Relaxed structures: Pb6OTe5

Biaxial strain was applied to Pb6OTe5 in the (001) plane. Positive strain is tensile. Indices refer to the conventional cell of the ordered crystal (C2/m). The atoms and the rest of the lattice relaxed, so that the only stress is the imposed one.

Pb6OTe5 (C2/m), -2.4% biaxial strain in the (001) plane, relaxed in PBE (GPAW):
{"group": "C2/m", "cell": {"a": 22.94, "b": 4.445, "c": 7.963, "beta": 108.93}, "sites": [["O", "2b", 0, 0.5, 0], ["Pb", "4i", 0.0588, 0.5, 0.3042], ["Pb", "4i", 0.0772, 0, 0.925], ["Pb", "4i", 0.2451, 0.5, 0.2281], ["Te", "2c", 0, 0, 0.5], ["Te", "4i", 0.1569, 0.5, 0.8295], ["Te", "4i", 0.1654, 0, 0.3377]]}

Pb6OTe5 (C2/m), -1.2% biaxial strain in the (001) plane, relaxed in PBE (GPAW):
{"group": "C2/m", "cell": {"a": 23.221, "b": 4.5, "c": 7.888, "beta": 108.6}, "sites": [["O", "2b", 0, 0.5, 0], ["Pb", "4i", 0.0581, 0.5, 0.3003], ["Pb", "4i", 0.0802, 0, 0.9198], ["Pb", "4i", 0.2433, 0.5, 0.2305], ["Te", "2c", 0, 0, 0.5], ["Te", "4i", 0.1582, 0.5, 0.8263], ["Te", "4i", 0.1648, 0, 0.3377]]}

Pb6OTe5 (C2/m), +1.2% biaxial strain in the (001) plane, relaxed in PBE (GPAW):
{"group": "C2/m", "cell": {"a": 23.785, "b": 4.609, "c": 7.771, "beta": 108.24}, "sites": [["O", "2b", 0, 0.5, 0], ["Pb", "4i", 0.0562, 0.5, 0.294], ["Pb", "4i", 0.0872, 0, 0.9098], ["Pb", "4i", 0.2395, 0.5, 0.2354], ["Te", "2c", 0, 0, 0.5], ["Te", "4i", 0.1614, 0.5, 0.8197], ["Te", "4i", 0.1637, 0, 0.3375]]}

Pb6OTe5 (C2/m), +2.4% biaxial strain in the (001) plane, relaxed in PBE (GPAW):
{"group": "C2/m", "cell": {"a": 24.068, "b": 4.664, "c": 7.721, "beta": 108.23}, "sites": [["O", "2b", 0, 0.5, 0], ["Pb", "4i", 0.0553, 0.5, 0.292], ["Pb", "4i", 0.0911, 0, 0.9046], ["Pb", "4i", 0.2377, 0.5, 0.2379], ["Te", "2c", 0, 0, 0.5], ["Te", "4i", 0.163, 0, 0.3369], ["Te", "4i", 0.1635, 0.5, 0.8164]]}

Pb6OTe5 (C2/m), +2.4% biaxial strain in the (001) plane, other dimensions held, relaxed in PBE (GPAW):
{"group": "C2/m", "cell": {"a": 24.067, "b": 4.664, "c": 7.844, "beta": 108.78}, "sites": [["O", "2b", 0, 0.5, 0], ["Pb", "4i", 0.0548, 0.5, 0.2899], ["Pb", "4i", 0.0912, 0, 0.9034], ["Pb", "4i", 0.2381, 0.5, 0.2392], ["Te", "2c", 0, 0, 0.5], ["Te", "4i", 0.1626, 0, 0.3337], ["Te", "4i", 0.1643, 0.5, 0.8217]]}
